Relaxed structures: Cd3Mg3S2Se4

A uniaxial stress strained Cd3Mg3S2Se4 along [11-20]. Positive strain is tensile. Indices refer to the conventional cell of the ordered crystal (P3m1). The atoms and the rest of the lattice relaxed, so that the only stress is the imposed one.

Cd3Mg3S2Se4 (P3m1), -1% uniaxial strain along [11-20], relaxed in HSE06 (VASP):
{"group": "Cm", "cell": {"a": 7.347, "b": 4.181, "c": 20.571, "beta": 90.02}, "sites": [["Cd", "2a", 0.1666, 0.5, 0.3343], ["Cd", "2a", 0.3331, 0, 0.8278], ["Cd", "2a", 0.3334, 0, 0.1708], ["Mg", "2a", 0.1664, 0.5, 0.6583], ["Mg", "2a", 0.167, 0.5, 0.0014], ["Mg", "2a", 0.333, 0, 0.5077], ["S", "2a", 0.1648, 0.5, 0.2102], ["S", "2a", 0.1648, 0.5, 0.5396], ["Se", "2a", 0.1643, 0.5, 0.876], ["Se", "2a", 0.3351, 0, 0.6985], ["Se", "2a", 0.3356, 0, 0.3823], ["Se", "2a", 0.3357, 0, 0.0412]]}

Cd3Mg3S2Se4 (P3m1), -1% uniaxial strain along [11-20], relaxed in PBEsol (VASP):
{"group": "Cm", "cell": {"a": 7.31, "b": 4.159, "c": 20.445, "beta": 90.03}, "sites": [["Cd", "2a", 0.1667, 0.5, 0.3336], ["Cd", "2a", 0.3329, 0, 0.8279], ["Cd", "2a", 0.3332, 0, 0.1715], ["Mg", "2a", 0.1666, 0.5, 0.6584], ["Mg", "2a", 0.1673, 0.5, 0.002], ["Mg", "2a", 0.333, 0, 0.5074], ["S", "2a", 0.1645, 0.5, 0.21], ["S", "2a", 0.1646, 0.5, 0.5391], ["Se", "2a", 0.164, 0.5, 0.8758], ["Se", "2a", 0.3354, 0, 0.6991], ["Se", "2a", 0.3357, 0, 0.3813], ["Se", "2a", 0.3361, 0, 0.0422]]}

Cd3Mg3S2Se4 (P3m1), -1% uniaxial strain along [11-20], relaxed in r2SCAN (VASP):
{"group": "Cm", "cell": {"a": 7.336, "b": 4.174, "c": 20.573, "beta": 90.02}, "sites": [["Cd", "2a", 0.1666, 0.5, 0.3341], ["Cd", "2a", 0.3332, 0, 0.8276], ["Cd", "2a", 0.3333, 0, 0.1708], ["Mg", "2a", 0.1664, 0.5, 0.6583], ["Mg", "2a", 0.1671, 0.5, 0.0016], ["Mg", "2a", 0.3331, 0, 0.5076], ["S", "2a", 0.1646, 0.5, 0.2102], ["S", "2a", 0.1648, 0.5, 0.5397], ["Se", "2a", 0.1643, 0.5, 0.8763], ["Se", "2a", 0.3352, 0, 0.6985], ["Se", "2a", 0.3357, 0, 0.3825], ["Se", "2a", 0.3358, 0, 0.0412]]}

Cd3Mg3S2Se4 (P3m1), -2% uniaxial strain along [11-20], relaxed in HSE06 (VASP):
{"group": "Cm", "cell": {"a": 7.379, "b": 4.139, "c": 20.619, "beta": 90.04}, "sites": [["Cd", "2a", 0.1666, 0.5, 0.3341], ["Cd", "2a", 0.333, 0, 0.8276], ["Cd", "2a", 0.3336, 0, 0.1706], ["Mg", "2a", 0.1661, 0.5, 0.6582], ["Mg", "2a", 0.1674, 0.5, 0.0013], ["Mg", "2a", 0.3327, 0, 0.5075], ["S", "2a", 0.163, 0.5, 0.5398], ["S", "2a", 0.163, 0.5, 0.2104], ["Se", "2a", 0.162, 0.5, 0.8762], ["Se", "2a", 0.3368, 0, 0.6987], ["Se", "2a", 0.3379, 0, 0.3825], ["Se", "2a", 0.338, 0, 0.0414]]}

Cd3Mg3S2Se4 (P3m1), -2% uniaxial strain along [11-20], relaxed in PBEsol (VASP):
{"group": "Cm", "cell": {"a": 7.343, "b": 4.117, "c": 20.496, "beta": 90.05}, "sites": [["Cd", "2a", 0.1669, 0.5, 0.3334], ["Cd", "2a", 0.3325, 0, 0.8277], ["Cd", "2a", 0.3334, 0, 0.1713], ["Mg", "2a", 0.1661, 0.5, 0.6583], ["Mg", "2a", 0.168, 0.5, 0.0018], ["Mg", "2a", 0.3324, 0, 0.5072], ["S", "2a", 0.1624, 0.5, 0.5393], ["S", "2a", 0.1627, 0.5, 0.2101], ["Se", "2a", 0.1614, 0.5, 0.876], ["Se", "2a", 0.3371, 0, 0.6993], ["Se", "2a", 0.3383, 0, 0.3815], ["Se", "2a", 0.3389, 0, 0.0424]]}

Cd3Mg3S2Se4 (P3m1), -2% uniaxial strain along [11-20], relaxed in r2SCAN (VASP):
{"group": "Cm", "cell": {"a": 7.368, "b": 4.132, "c": 20.622, "beta": 90.04}, "sites": [["Cd", "2a", 0.1667, 0.5, 0.3339], ["Cd", "2a", 0.333, 0, 0.8274], ["Cd", "2a", 0.3335, 0, 0.1705], ["Mg", "2a", 0.166, 0.5, 0.6582], ["Mg", "2a", 0.1675, 0.5, 0.0014], ["Mg", "2a", 0.3328, 0, 0.5074], ["S", "2a", 0.1627, 0.5, 0.2104], ["S", "2a", 0.1629, 0.5, 0.5398], ["Se", "2a", 0.1619, 0.5, 0.8765], ["Se", "2a", 0.3368, 0, 0.6987], ["Se", "2a", 0.3381, 0, 0.3827], ["Se", "2a", 0.3382, 0, 0.0414]]}

Cd3Mg3S2Se4 (P3m1), -3% uniaxial strain along [11-20], relaxed in HSE06 (VASP):
{"group": "Cm", "cell": {"a": 7.41, "b": 4.096, "c": 20.667, "beta": 90.06}, "sites": [["Cd", "2a", 0.1663, 0.5, 0.3339], ["Cd", "2a", 0.3331, 0, 0.8274], ["Cd", "2a", 0.3337, 0, 0.1704], ["Mg", "2a", 0.1659, 0.5, 0.658], ["Mg", "2a", 0.1677, 0.5, 0.0011], ["Mg", "2a", 0.3324, 0, 0.5073], ["S", "2a", 0.1611, 0.5, 0.54], ["S", "2a", 0.1612, 0.5, 0.2106], ["Se", "2a", 0.16, 0.5, 0.8764], ["Se", "2a", 0.3385, 0, 0.6989], ["Se", "2a", 0.3398, 0, 0.3827], ["Se", "2a", 0.3403, 0, 0.0416]]}

Cd3Mg3S2Se4 (P3m1), -3% uniaxial strain along [11-20], relaxed in PBEsol (VASP):
{"group": "Cm", "cell": {"a": 7.375, "b": 4.075, "c": 20.545, "beta": 90.07}, "sites": [["Cd", "2a", 0.1669, 0.5, 0.3332], ["Cd", "2a", 0.3324, 0, 0.8275], ["Cd", "2a", 0.3334, 0, 0.1711], ["Mg", "2a", 0.1658, 0.5, 0.6582], ["Mg", "2a", 0.1684, 0.5, 0.0016], ["Mg", "2a", 0.3321, 0, 0.507], ["S", "2a", 0.1604, 0.5, 0.5395], ["S", "2a", 0.1607, 0.5, 0.2103], ["Se", "2a", 0.1591, 0.5, 0.8762], ["Se", "2a", 0.3388, 0, 0.6995], ["Se", "2a", 0.3406, 0, 0.3817], ["Se", "2a", 0.3413, 0, 0.0426]]}

Cd3Mg3S2Se4 (P3m1), -3% uniaxial strain along [11-20], relaxed in r2SCAN (VASP):
{"group": "Cm", "cell": {"a": 7.4, "b": 4.09, "c": 20.669, "beta": 90.07}, "sites": [["Cd", "2a", 0.1665, 0.5, 0.3337], ["Cd", "2a", 0.333, 0, 0.8272], ["Cd", "2a", 0.3336, 0, 0.1703], ["Mg", "2a", 0.1658, 0.5, 0.658], ["Mg", "2a", 0.1678, 0.5, 0.0012], ["Mg", "2a", 0.3325, 0, 0.5072], ["S", "2a", 0.1608, 0.5, 0.2106], ["S", "2a", 0.161, 0.5, 0.54], ["Se", "2a", 0.1597, 0.5, 0.8767], ["Se", "2a", 0.3386, 0, 0.6989], ["Se", "2a", 0.3402, 0, 0.3829], ["Se", "2a", 0.3405, 0, 0.0416]]}

Cd3Mg3S2Se4 (P3m1), -3% uniaxial strain along [11-20], other dimensions held, relaxed in HSE06 (VASP):
{"group": "Cm", "cell": {"a": 7.315, "b": 4.096, "c": 20.521, "beta": 90.0}, "sites": [["Cd", "2a", 0.1668, 0.5, 0.3339], ["Cd", "2a", 0.3329, 0, 0.8272], ["Cd", "2a", 0.3336, 0, 0.1704], ["Mg", "2a", 0.166, 0.5, 0.658], ["Mg", "2a", 0.1678, 0.5, 0.0011], ["Mg", "2a", 0.3326, 0, 0.5076], ["S", "2a", 0.1624, 0.5, 0.5398], ["S", "2a", 0.1626, 0.5, 0.2106], ["Se", "2a", 0.1614, 0.5, 0.8765], ["Se", "2a", 0.337, 0, 0.6988], ["Se", "2a", 0.3383, 0, 0.383], ["Se", "2a", 0.3387, 0, 0.0415]]}

Cd3Mg3S2Se4 (P3m1), -3% uniaxial strain along [11-20], other dimensions held, relaxed in PBEsol (VASP):
{"group": "Cm", "cell": {"a": 7.277, "b": 4.075, "c": 20.392, "beta": 90.0}, "sites": [["Cd", "2a", 0.1671, 0.5, 0.3332], ["Cd", "2a", 0.3321, 0, 0.8273], ["Cd", "2a", 0.3333, 0, 0.171], ["Mg", "2a", 0.1661, 0.5, 0.658], ["Mg", "2a", 0.1686, 0.5, 0.0016], ["Mg", "2a", 0.3323, 0, 0.5073], ["S", "2a", 0.1618, 0.5, 0.5393], ["S", "2a", 0.1622, 0.5, 0.2103], ["Se", "2a", 0.1606, 0.5, 0.8763], ["Se", "2a", 0.3373, 0, 0.6993], ["Se", "2a", 0.3387, 0, 0.3821], ["Se", "2a", 0.3397, 0, 0.0425]]}

Cd3Mg3S2Se4 (P3m1), -3% uniaxial strain along [11-20], other dimensions held, relaxed in r2SCAN (VASP):
{"group": "Cm", "cell": {"a": 7.303, "b": 4.09, "c": 20.525, "beta": 90.0}, "sites": [["Cd", "2a", 0.167, 0.5, 0.3337], ["Cd", "2a", 0.3327, 0, 0.827], ["Cd", "2a", 0.3335, 0, 0.1702], ["Mg", "2a", 0.166, 0.5, 0.658], ["Mg", "2a", 0.1678, 0.5, 0.0013], ["Mg", "2a", 0.3327, 0, 0.5075], ["S", "2a", 0.1623, 0.5, 0.2106], ["S", "2a", 0.1624, 0.5, 0.5399], ["Se", "2a", 0.1611, 0.5, 0.8768], ["Se", "2a", 0.337, 0, 0.6987], ["Se", "2a", 0.3386, 0, 0.3832], ["Se", "2a", 0.3388, 0, 0.0415]]}
